Relaxed structures: AgAuTe

In AgAuTe, every Ag atom was replaced by Li, Na or Cu. Each began in the structure of AgAuTe, and the atoms and the lattice relaxed within its symmetry.

AgAuTe (Cmcm), relaxed in PBE (CP2K):
{"group": "Cmcm", "cell": {"a": 4.511, "b": 8.783, "c": 8.306}, "sites": [["Ag", "4a", 0, 0, 0], ["Au", "4c", 0, 0.4798, 0.25], ["Te", "4c", 0, 0.2068, 0.75]]}

NaAuTe (started in P63/mmc), relaxed in PBE (CP2K):
{"group": "Cmcm", "cell": {"a": 4.731, "b": 8.188, "c": 8.784}, "sites": [["Au", "4c", 0, 0.3331, 0.75], ["Na", "4a", 0, 0, 0], ["Te", "4c", 0, 0.3333, 0.25]]}

CuAuTe (Cmcm), relaxed in PBE (CP2K):
{"group": "Cmcm", "cell": {"a": 4.456, "b": 9.093, "c": 7.09}, "sites": [["Au", "4c", 0, 0.4925, 0.25], ["Cu", "4a", 0, 0, 0], ["Te", "4c", 0, 0.1977, 0.75]]}

NaAuTe (Cmcm), held on the lattice of AgAuTe, relaxed in PBEsol (VASP):
{"group": "Cmcm", "cell": {"a": 4.399, "b": 8.593, "c": 7.76}, "sites": [["Au", "4c", 0, 0.3465, 0.25], ["Na", "4a", 0, 0, 0], ["Te", "4c", 0, 0.3399, 0.75]]}

NaAuTe (Cmcm), held on the lattice of AgAuTe, relaxed in PBE (CP2K):
{"group": "Cmcm", "cell": {"a": 4.51, "b": 8.784, "c": 8.304}, "sites": [["Au", "4c", 0, 0.3477, 0.25], ["Na", "4a", 0, 0, 0], ["Te", "4c", 0, 0.3402, 0.75]]}
